AgIn4I5 (R-3m)

AgIn4I5 was modelled from TlIn4I5 (R-3m) by replacing Tl by Ag.

Structure relaxed by HSE06 in our DFT code. Relaxed separately: r2SCAN (our DFT code) and the machine-learned potential PET-OMat-S.

Computing times, on virtual CPUs of a shared AMD EPYC server
Method | k-points | One run
HSE06 (our DFT code) | 3×3×3 | 60 s on 2 CPUs
r2SCAN (our DFT code) | 6×6×6 | 82 s on 1 CPU
LAK (VASP) | 6×6×6 | not given
PBEsol0 (our DFT code) | 3×3×3 | 51 s on 2 CPUs
PET-OMat-S | n/a | under 1 s on 1 CPU
One run is the wall time to compute the 10-atom cell from scratch, at fixed geometry with those k-points, plus any analysis of its bands, orbitals and charges, which differs between methods. Semilocal runs correct the energies, forces and stresses of HSE06 (our DFT code) and PBEsol0 (our DFT code) for a coarse k-mesh, and a single run's time leaves them out.

A machine-learned potential finds that this structure, once disturbed, distorts and gains at least 23 meV per atom. Spin-orbit coupling is left out of the properties listed below, though the crystal holds I. The formation energy's elemental references include the I2 molecule. The HSE06 k-mesh is coarse, which can put its gap about 0.05 eV off.

{"space_group": "R-3m (No. 166, hexagonal axes)", "abc_angstrom": [4.768, 4.768, 60.781], "angles": [90, 90, 120], "sites": [["In", "6c", 0, 0, 0.2019], ["In", "6c", 0, 0, 0.3945], ["I", "3b", 0, 0, 0.5], ["I", "6c", 0, 0, 0.0963], ["I", "6c", 0, 0, 0.3076], ["Ag", "3a", 0, 0, 0]]}

In has 6 I at 3.49 Å; Ag has 6 I at 3.17 Å.

Property | HSE06 | r2SCAN | PET-OMat-S
Band gap (eV) | 1.65 | 1.23 | n/a
Formation energy (eV/atom) | −0.525 | −0.564 | −0.512
Volume per atom (Å³) | 39.89 | 38.99 | 39.90
Bulk modulus (GPa) | n/a | 19 | n/a
Harmonic-mean electron mass (m_e) | 0.401 | 0.408 | n/a
Harmonic-mean hole mass (m_e) | 0.32 | 0.33 | n/a

In HSE06 the gap is indirect. PBEsol in our DFT code disagrees on the band gap, giving 0.61 eV.

At 0 K, HSE06 finds almost no stiffness against one strain, though PBEsol in our DFT code finds no imaginary vibration at the zone centre.